Relaxed structures: WIr2

Superlattices of WIr2 and VIr2 were built with (010) interfaces. Each has n planes of W and then n of V, and n was varied. Indices refer to the conventional cell of the ordered crystal (C2/m). On the hexagonal axes of the simpler crystal in which W and Ir aren't told apart, (010) is of the type {11-20}. Each stands free: its atoms and lattice relaxed, so the two kinds of layer share one in-plane lattice. The two pure crystals are given unstrained, in the same structure.

WIr2 (C2/m), relaxed in r2SCAN+D3(BJ):
{"group": "C2/m", "cell": {"a": 9.995, "b": 2.75, "c": 6.531, "beta": 104.01}, "sites": [["Ir", "4i", 0.138, 0.5, 0.025], ["Ir", "4i", 0.1896, 0.5, 0.634], ["W", "4i", 0.0302, 0, 0.3027]]}

VWIr4 (P2/m), 1 + 1 superlattice, relaxed in PBEsol:
{"group": "P2/m", "cell": {"a": 6.477, "b": 2.728, "c": 9.867, "beta": 104.34}, "sites": [["Ir", "2m", 0.0259, 0, 0.64], ["Ir", "2m", 0.364, 0, 0.3063], ["Ir", "2n", 0.023, 0.5, 0.1351], ["Ir", "2n", 0.3732, 0.5, 0.8189], ["V", "2m", 0.2968, 0, 0.032], ["W", "2n", 0.3029, 0.5, 0.532]]}

VWIr4 (P2/m), 1 + 1 superlattice, relaxed in r2SCAN+D3(BJ):
{"group": "P2/m", "cell": {"a": 6.489, "b": 2.731, "c": 9.863, "beta": 104.57}, "sites": [["Ir", "2m", 0.0261, 0, 0.6398], ["Ir", "2m", 0.3644, 0, 0.3076], ["Ir", "2n", 0.022, 0.5, 0.1354], ["Ir", "2n", 0.3758, 0.5, 0.8208], ["V", "2m", 0.2942, 0, 0.0325], ["W", "2n", 0.3022, 0.5, 0.5331]]}

VWIr4 (P2/m), 1 + 1 superlattice, relaxed in HSE06:
{"group": "P2/m", "cell": {"a": 6.525, "b": 2.73, "c": 9.83, "beta": 105.09}, "sites": [["Ir", "2m", 0.0253, 0, 0.6393], ["Ir", "2m", 0.3647, 0, 0.3098], ["Ir", "2n", 0.0194, 0.5, 0.1361], ["Ir", "2n", 0.3813, 0.5, 0.8246], ["V", "2m", 0.288, 0, 0.0332], ["W", "2n", 0.3003, 0.5, 0.5359]]}

VWIr4 (P2/c), 2 + 2 superlattice, relaxed in PBEsol:
{"group": "P2/c", "cell": {"a": 6.477, "b": 5.445, "c": 9.891, "beta": 104.27}, "sites": [["Ir", "4g", 0.0251, 0.129, 0.3873], ["Ir", "4g", 0.0251, 0.3791, 0.8875], ["Ir", "4g", 0.3662, 0.3806, 0.5625], ["Ir", "4g", 0.3701, 0.1304, 0.0626], ["V", "4g", 0.299, 0.3745, 0.2832], ["W", "4g", 0.3009, 0.1247, 0.781]]}

VWIr4 (P2/c), 2 + 2 superlattice, relaxed in r2SCAN+D3(BJ):
{"group": "P2/c", "cell": {"a": 6.485, "b": 5.448, "c": 9.892, "beta": 104.46}, "sites": [["Ir", "4g", 0.0246, 0.1291, 0.3873], ["Ir", "4g", 0.0248, 0.3792, 0.8876], ["Ir", "4g", 0.3673, 0.381, 0.564], ["Ir", "4g", 0.3716, 0.1308, 0.0636], ["V", "4g", 0.2974, 0.3744, 0.2841], ["W", "4g", 0.2997, 0.1246, 0.7815]]}

VWIr4 (P2/c), 2 + 2 superlattice, relaxed in HSE06:
{"group": "P2/c", "cell": {"a": 6.494, "b": 5.445, "c": 9.889, "beta": 104.82}, "sites": [["Ir", "4g", 0.0225, 0.13, 0.3868], ["Ir", "4g", 0.0234, 0.3803, 0.8878], ["Ir", "4g", 0.3692, 0.3816, 0.5659], ["Ir", "4g", 0.3745, 0.1314, 0.0647], ["V", "4g", 0.2937, 0.3738, 0.2862], ["W", "4g", 0.2959, 0.1248, 0.7827]]}

VIr2 (C2/m), relaxed in PBEsol:
{"group": "C2/m", "cell": {"a": 9.777, "b": 2.701, "c": 6.409, "beta": 104.86}, "sites": [["Ir", "4i", 0.1371, 0.5, 0.0238], ["Ir", "4i", 0.1843, 0.5, 0.6279], ["V", "4i", 0.0347, 0, 0.2965]]}

VIr2 (C2/m), relaxed in r2SCAN+D3(BJ):
{"group": "C2/m", "cell": {"a": 9.78, "b": 2.704, "c": 6.418, "beta": 105.2}, "sites": [["Ir", "4i", 0.1372, 0.5, 0.0228], ["Ir", "4i", 0.1826, 0.5, 0.6255], ["V", "4i", 0.0357, 0, 0.2942]]}

VIr2 (C2/m), relaxed in HSE06:
{"group": "C2/m", "cell": {"a": 9.793, "b": 2.694, "c": 6.435, "beta": 105.51}, "sites": [["Ir", "4i", 0.1368, 0.5, 0.019], ["Ir", "4i", 0.1821, 0.5, 0.6217], ["V", "4i", 0.0377, 0, 0.2903]]}
